Crystal record: In5GaP6 (C2)

The starting structure is that of InP (F-43m), with 1/6 of the In replaced by Ga in one ordered arrangement.

The geometry is from HSE06 (our DFT code, 420 eV cutoff) under symmetry constraints. Values from r2SCAN (our DFT code) and the machine-learned potential SevenNet-0 follow a separate relaxation.

Computing times, on virtual CPUs of a shared AMD EPYC server
Method | k-points | One run
HSE06 (our DFT code) | 5×5×3 | 72 s on 4 CPUs
HSE06 (VASP) | 3×3×2 | not given
r2SCAN (our DFT code) | 5×5×3 | 91 s on 1 CPU
MS0 (VASP) | 5×5×3 | not given
r2SCAN+D3(BJ) (our DFT code) | 5×5×3 | 39 s on 1 CPU
HISS (our DFT code) | 3×3×2 | 93 s on 1 CPU
SevenNet-0 | n/a | under 1 s on 1 CPU
One run is the wall time to compute the 12-atom cell from scratch, at fixed geometry with those k-points, plus any analysis of its bands, orbitals and charges, which differs between methods. Semilocal runs correct the energies, forces and stresses of HSE06 (VASP) and HISS (our DFT code) for a coarse k-mesh, and a single run's time leaves them out.

The formation energy's elemental references include orthorhombic P. A review of the runs doubts the band gap from LDA (SIESTA), as the result may owe much to the strain of another method's geometry.

Monoclinic, C2 (No. 5), with a = 13.023 Å, b = 5.826 Å, c = 8.245 Å, β = 108.4°
P 4c (0.1670, 0.920, 0.084), 4c (0.0015, 0.430, 0.262), 4c (0.3413, 0.400, 0.421)
Ga 2b (0, 0.666, 1/2)
In 4c (0.1665, 0.166, 0.338), 2a (0, 0.667, 0), 4c (0.1643, 0.167, 0.828)

Property | Method and value
Band gap (eV) | HSE06 gives 1.52, r2SCAN gives 1.17
Formation energy (eV/atom) | HSE06 gives −0.357, r2SCAN gives −0.391, SevenNet-0 gives −0.242
Volume per atom (Å³) | HSE06 gives 24.73, r2SCAN gives 24.76, SevenNet-0 gives 25.43
Bulk modulus (GPa) | SevenNet-0 gives 58

In HSE06 the gap is direct; the valence edge is mainly P p; the conduction edge is mainly P s and In s. Local-orbital LDA in the program SIESTA disagrees on the band gap, giving 0.63 eV. PBEsol in our DFT code disagrees on the band gap, giving 0.70 eV.

At 0 K, PBEsol in our DFT code finds no imaginary vibration at the zone centre.